Relaxed structures: ZnSiN2

Biaxial strain was applied to ZnSiN2 in the (0001) plane. Positive strain is tensile. Indices refer to the conventional cell of the ordered crystal (P3m1). The atoms and the rest of the lattice relaxed, so that the only stress is the imposed one.

ZnSiN2 (P3m1), +1.2% biaxial strain in the (0001) plane, relaxed in PBEsol (VASP):
{"group": "P3m1", "cell": {"a": 3.08, "c": 5.182}, "sites": [["N", "1a", 0, 0, 0.6594], ["N", "1c", "2/3", "1/3", 0.104], ["Si", "1a", 0, 0, 0.9795], ["Zn", "1c", "2/3", "1/3", 0.507]]}

ZnSiN2 (P3m1), +2.4% biaxial strain in the (0001) plane, relaxed in PBEsol (VASP):
{"group": "P3m1", "cell": {"a": 3.117, "c": 5.154}, "sites": [["N", "1a", 0, 0, 0.6574], ["N", "1c", "2/3", "1/3", 0.1033], ["Si", "1a", 0, 0, 0.98], ["Zn", "1c", "2/3", "1/3", 0.5093]]}

ZnSiN2 (P3m1), +3.6% biaxial strain in the (0001) plane, relaxed in PBEsol (VASP):
{"group": "P3m1", "cell": {"a": 3.153, "c": 5.127}, "sites": [["N", "1a", 0, 0, 0.6554], ["N", "1c", "2/3", "1/3", 0.1026], ["Si", "1a", 0, 0, 0.9804], ["Zn", "1c", "2/3", "1/3", 0.5116]]}

ZnSiN2 (P3m1), +3.6% biaxial strain in the (0001) plane, other dimensions held, relaxed in PBEsol (VASP):
{"group": "P3m1", "cell": {"a": 3.153, "c": 5.21}, "sites": [["N", "1a", 0, 0, 0.6577], ["N", "1c", "2/3", "1/3", 0.1019], ["Si", "1a", 0, 0, 0.9785], ["Zn", "1c", "2/3", "1/3", 0.5119]]}
